Computed properties of PbFe2ZrO6 (R32)

PbFe2ZrO6 was derived from BaAl2TiO6 (R32; itself made from LaAlO3 by substitution) by replacing Ti by Zr, then replacing Ba by Pb, then replacing Al by Fe.

Method
The geometry is from r2SCAN (our DFT code, 500 eV cutoff) under symmetry constraints. Single-point runs followed with the hybrid HSE06 (our DFT code).

Computing times, on virtual CPUs of a shared Intel Xeon server
Method | k-points | One run
r2SCAN (our DFT code) | 8×8×8 | 1.8 min on 12 CPUs
r2SCAN (VASP) | 8×8×8 | not given
HSE06 (our DFT code) | 4×4×4 | 6.4 min on 4 CPUs
PBEsol+DMFT (w2dynamics) | 8×8×8 | not given
One run is the wall time to compute the 10-atom cell from scratch, at fixed geometry with those k-points, plus any analysis of its bands, orbitals and charges, which differs between methods. DMFT's k-points and times are for primitive cells, which can have fewer atoms, and one run covers its bands and all the iterations of its loop.

A machine-learned potential finds that this structure, once disturbed, distorts and gains at least 92 meV per atom. Spin-orbit coupling is left out of the properties listed below, though the crystal holds Pb. Bulk PbFe2ZrO6 was computed with parallel spins. At its relaxed geometry under PBEsol, the lower of two antiparallel starts ends about 40 meV per magnetic atom higher, and no other order was tried. That test may not hold for r2SCAN, which finds much larger moments.

Structure
The crystal is trigonal (R32). Its primitive cell in JSON:
{"lattice_angstrom": [[2.76, 1.5935, 4.4489], [-2.76, 1.5935, 4.4489], [0.0, -3.187, 4.4489]], "species": ["O", "O", "O", "O", "O", "O", "Fe", "Fe", "Zr", "Pb"], "fractional": [[0.5674, 0.0, 0.4326], [0.0, 0.4326, 0.5674], [0.4326, 0.5674, 0.0], [0.8648, 0.5, 0.1352], [0.1352, 0.8648, 0.5], [0.5, 0.1352, 0.8648], [0.7478, 0.7478, 0.7478], [0.2522, 0.2522, 0.2522], [0.5, 0.5, 0.5], [0.0, 0.0, 0.0]]}

Properties
Band gap (eV): r2SCAN gives 0.39, HSE06 gives 1.89
Formation energy (eV/atom): r2SCAN gives −1.948
Spin moment per atom (μB): r2SCAN gives 1.00, HSE06 gives 1.00
Volume per atom (Å³): r2SCAN gives 11.74

In r2SCAN the valence edge is mainly O p and Fe d; the conduction edge is mainly Fe d. PBEsol in our DFT code disagrees on the spin moment per atom, giving 0.59 μB. Dynamical mean-field theory (PBEsol+DMFT in w2dynamics; U = 7.2 eV and J = 0.82 eV on Fe d; a static U of 8 eV on O p) describes the paramagnet at 600 K. Such results depend on U and J, and a gap is typically 0.6 eV off. The paramagnet is an insulator, whose states are 37% Fe d just below the gap and 4% just above. It has a gap of about 2.5 eV and unscreened d moments of up to 4.7 μB.

Stability
At 0 K, the machine-learned potential SevenNet-0 finds it unstable, with imaginary vibration at the zone centre (down to 239i cm⁻¹).